Relaxed structures: USbBi

Biaxial strain was applied to USbBi in the (001) plane. Positive strain is tensile. Indices refer to the conventional cell of the ordered crystal (P4/nmm). The atoms and the rest of the lattice relaxed, so that the only stress is the imposed one.

USbBi (P4/nmm), spin-polarized, relaxed in r2SCAN (our DFT code):
{"group": "P4/nmm", "origin": 2, "cell": {"a": 4.439, "c": 9.03}, "sites": [["Bi", "2a", 0.25, 0.75, 0], ["Sb", "2c", 0.25, 0.25, 0.6454], ["U", "2c", 0.25, 0.25, 0.2915]]}

USbBi (P4/nmm), +1.2% biaxial strain in the (001) plane, spin-polarized, relaxed in PBEsol (our DFT code):
{"group": "P4/nmm", "origin": 2, "cell": {"a": 4.405, "c": 8.581}, "sites": [["Bi", "2a", 0.25, 0.75, 0], ["Sb", "2c", 0.25, 0.25, 0.6508], ["U", "2c", 0.25, 0.25, 0.2949]]}

USbBi (P4/nmm), +2.4% biaxial strain in the (001) plane, spin-polarized, relaxed in PBEsol (our DFT code):
{"group": "P4/nmm", "origin": 2, "cell": {"a": 4.457, "c": 8.527}, "sites": [["Bi", "2a", 0.25, 0.75, 0], ["Sb", "2c", 0.25, 0.25, 0.6529], ["U", "2c", 0.25, 0.25, 0.2957]]}

USbBi (P4/nmm), +2.4% biaxial strain in the (001) plane, spin-polarized, relaxed in r2SCAN (VASP):
{"group": "P4/nmm", "origin": 2, "cell": {"a": 4.531, "c": 8.851}, "sites": [["Bi", "2a", 0.25, 0.75, 0], ["Sb", "2c", 0.25, 0.25, 0.6547], ["U", "2c", 0.25, 0.25, 0.2974]]}

USbBi (P4/nmm), +3.6% biaxial strain in the (001) plane, spin-polarized, relaxed in PBEsol (our DFT code):
{"group": "P4/nmm", "origin": 2, "cell": {"a": 4.509, "c": 8.476}, "sites": [["Bi", "2a", 0.25, 0.75, 0], ["Sb", "2c", 0.25, 0.25, 0.6548], ["U", "2c", 0.25, 0.25, 0.2964]]}

USbBi (P4/nmm), +3.6% biaxial strain in the (001) plane, spin-polarized, relaxed in r2SCAN (VASP):
{"group": "P4/nmm", "origin": 2, "cell": {"a": 4.584, "c": 8.782}, "sites": [["Bi", "2a", 0.25, 0.75, 0], ["Sb", "2c", 0.25, 0.25, 0.658], ["U", "2c", 0.25, 0.25, 0.2993]]}

USbBi (P4/nmm), +3.6% biaxial strain in the (001) plane, other dimensions held, spin-polarized, relaxed in PBEsol (our DFT code):
{"group": "P4/nmm", "origin": 2, "cell": {"a": 4.509, "c": 8.637}, "sites": [["Bi", "2a", 0.25, 0.75, 0], ["Sb", "2c", 0.25, 0.25, 0.6523], ["U", "2c", 0.25, 0.25, 0.2961]]}

USbBi (P4/nmm), +3.6% biaxial strain in the (001) plane, other dimensions held, spin-polarized, relaxed in r2SCAN (VASP):
{"group": "P4/nmm", "origin": 2, "cell": {"a": 4.584, "c": 9.053}, "sites": [["Bi", "2a", 0.25, 0.75, 0], ["Sb", "2c", 0.25, 0.25, 0.6538], ["U", "2c", 0.25, 0.25, 0.2982]]}
